Relaxed structures: SnGe5

In SnGe5, one Ge atom in 20 (site 3 of 6) was replaced by Al or P. All runs used one cell of 24 atoms, in which the atoms and the lattice relaxed.

SnGe5 (P-4m2), relaxed in SG4 (VASP):
{"group": "P-4m2", "cell": {"a": 4.104, "c": 17.464}, "sites": [["Ge", "1b", 0.5, 0.5, 0], ["Ge", "1d", 0, 0, 0.5], ["Ge", "2e", 0, 0, 0.1587], ["Ge", "2f", 0.5, 0.5, 0.3172], ["Ge", "2g", 0, 0.5, 0.0794], ["Ge", "2g", 0, 0.5, 0.7618], ["Sn", "2g", 0, 0.5, 0.409]]}

Al substituting for Ge (site 3 of 6) in SnGe5 (P-4m2), 1 in 20, relaxed in r2SCAN (VASP):
{"group": "I-42m", "cell": {"a": 5.824, "c": 35.137}, "sites": [["Al", "2a", 0, 0, 0], ["Ge", "2b", 0, 0, 0.5], ["Ge", "4d", 0, 0.5, 0.25], ["Ge", "4e", 0, 0, 0.1588], ["Ge", "4e", 0, 0, 0.3421], ["Ge", "8h", 0, 0.5, 0.0789], ["Ge", "8i", 0.2481, 0.2481, 0.8809], ["Ge", "8i", 0.2497, 0.2497, 0.5394], ["Sn", "8i", 0.2487, 0.2487, 0.7045]]}

Al substituting for Ge (site 3 of 6) in SnGe5 (P-4m2), 1 in 20, relaxed in PBEsol (VASP):
{"group": "I-42m", "cell": {"a": 5.817, "c": 35.078}, "sites": [["Al", "2a", 0, 0, 0], ["Ge", "2b", 0, 0, 0.5], ["Ge", "4d", 0, 0.5, 0.25], ["Ge", "4e", 0, 0, 0.1588], ["Ge", "4e", 0, 0, 0.3421], ["Ge", "8h", 0, 0.5, 0.0789], ["Ge", "8i", 0.2481, 0.2481, 0.8809], ["Ge", "8i", 0.2495, 0.2495, 0.5395], ["Sn", "8i", 0.2487, 0.2487, 0.7045]]}

Al substituting for Ge (site 3 of 6) in SnGe5 (P-4m2), 1 in 20, relaxed in SG4 (VASP):
{"group": "I-42m", "cell": {"a": 5.804, "c": 34.991}, "sites": [["Al", "2a", 0, 0, 0], ["Ge", "2b", 0, 0, 0.5], ["Ge", "4d", 0, 0.5, 0.25], ["Ge", "4e", 0, 0, 0.1587], ["Ge", "4e", 0, 0, 0.3424], ["Ge", "8h", 0, 0.5, 0.0788], ["Ge", "8i", 0.2479, 0.2479, 0.8811], ["Ge", "8i", 0.2494, 0.2494, 0.5394], ["Sn", "8i", 0.2484, 0.2484, 0.7044]]}

P substituting for Ge (site 3 of 6) in SnGe5 (P-4m2), 1 in 20, relaxed in r2SCAN (VASP):
{"group": "I-42m", "cell": {"a": 5.85, "c": 34.692}, "sites": [["Ge", "2b", 0, 0, 0.5], ["Ge", "4d", 0, 0.5, 0.25], ["Ge", "4e", 0, 0, 0.1573], ["Ge", "4e", 0, 0, 0.3412], ["Ge", "8h", 0, 0.5, 0.0782], ["Ge", "8i", 0.2467, 0.2467, 0.3818], ["Ge", "8i", 0.2471, 0.2471, 0.0385], ["P", "2a", 0, 0, 0], ["Sn", "8i", 0.248, 0.248, 0.2042]]}

P substituting for Ge (site 3 of 6) in SnGe5 (P-4m2), 1 in 20, relaxed in PBEsol (VASP):
{"group": "I-42m", "cell": {"a": 5.842, "c": 34.616}, "sites": [["Ge", "2b", 0, 0, 0.5], ["Ge", "4d", 0, 0.5, 0.25], ["Ge", "4e", 0, 0, 0.1569], ["Ge", "4e", 0, 0, 0.3411], ["Ge", "8h", 0, 0.5, 0.0781], ["Ge", "8i", 0.246, 0.246, 0.3819], ["Ge", "8i", 0.2465, 0.2465, 0.0385], ["P", "2a", 0, 0, 0], ["Sn", "8i", 0.2473, 0.2473, 0.2041]]}

P substituting for Ge (site 3 of 6) in SnGe5 (P-4m2), 1 in 20, relaxed in SG4 (VASP):
{"group": "I-42m", "cell": {"a": 5.829, "c": 34.454}, "sites": [["Ge", "2b", 0, 0, 0.5], ["Ge", "4d", 0, 0.5, 0.25], ["Ge", "4e", 0, 0, 0.1564], ["Ge", "4e", 0, 0, 0.3412], ["Ge", "8h", 0, 0.5, 0.0778], ["Ge", "8i", 0.2454, 0.2454, 0.3822], ["Ge", "8i", 0.2461, 0.2461, 0.0383], ["P", "2a", 0, 0, 0], ["Sn", "8i", 0.2466, 0.2466, 0.204]]}

P substituting for Ge (site 3 of 6) in SnGe5 (P-4m2), 1 in 20, relaxed in r2SCAN+rVV10 (VASP):
{"group": "I-42m", "cell": {"a": 5.84, "c": 34.603}, "sites": [["Ge", "2b", 0, 0, 0.5], ["Ge", "4d", 0, 0.5, 0.25], ["Ge", "4e", 0, 0, 0.1572], ["Ge", "4e", 0, 0, 0.3412], ["Ge", "8h", 0, 0.5, 0.0781], ["Ge", "8i", 0.2466, 0.2466, 0.3819], ["Ge", "8i", 0.2471, 0.2471, 0.0385], ["P", "2a", 0, 0, 0], ["Sn", "8i", 0.2478, 0.2478, 0.2042]]}
